Computed properties of Nb2WSiGe (Pmc21)

Nb2WSiGe was built from Nb2WSi2 (P4/mbm) by replacing 50% of the Si by Ge in an ordered pattern.

The geometry is from r2SCAN (our DFT code, 500 eV cutoff) under symmetry constraints. Values from the hybrid HSE06 (our DFT code) and PBEsol (our DFT code) follow a separate relaxation.

Computing times, on virtual CPUs of a shared AMD EPYC server
Method | k-points | One run
r2SCAN (our DFT code) | 5×5×9 | 1.8 min on 1 CPU
PBEsol (our DFT code) | 5×5×9 | 77 s on 1 CPU
revTPSS (VASP) | 5×5×9 | not given
HSE06 (our DFT code) | 5×5×9 | 68 s on 6 CPUs
HISS+SOC (our DFT code) | 5×5×9 | 6 min on 16 CPUs
One run is the wall time to compute the 10-atom cell from scratch, at fixed geometry with those k-points, plus any analysis of its bands, orbitals and charges, which differs between methods.

HSE06 tends to make a metal's bands too wide and its moments too large, so a GGA is often nearer to measurement. The density of states is a broadened average over interpolated bands, and can be 20% or more from the value at the Fermi level itself. The k-mesh alone can make changes of about 3% in the density of states, so its trend here is hardly resolved.

Method | Formation energy (eV/atom) | Volume per atom (Å³) | Bulk modulus (GPa) | Density of states within 0.4 eV of E_F (states/eV per atom)
r2SCAN | −0.385 | 15.72 | 214 | 0.55
HSE06 | −0.432 | 15.57 | n/a | 0.45
PBEsol | −0.417 | 15.49 | 217 | 0.60

It has no band gap in r2SCAN, and the states at the Fermi level are mainly Nb d and W d. It has none in HSE06 or HISS+SOC either.

At 0 K, PBEsol finds no imaginary vibration at the zone centre.

The crystal is orthorhombic (Pmc21). Its primitive cell in JSON:
{"lattice_angstrom": [[6.6558, 0.0, 0.0], [0.0, 6.6424, 0.0], [0.0, 0.0, 3.5568]], "species": ["Ge", "Ge", "Si", "Si", "Nb", "Nb", "Nb", "Nb", "W", "W"], "fractional": [[0.3686, 0.8667, 0.5], [0.1314, 0.3667, 0.5], [0.6343, 0.1322, 0.5], [0.8657, 0.6322, 0.5], [0.1592, 0.67, 0.0], [0.8241, 0.3338, 0.0], [0.3408, 0.17, 0.0], [0.6759, 0.8338, 0.0], [0.9949, 0.9974, 0.5], [0.5051, 0.4974, 0.5]]}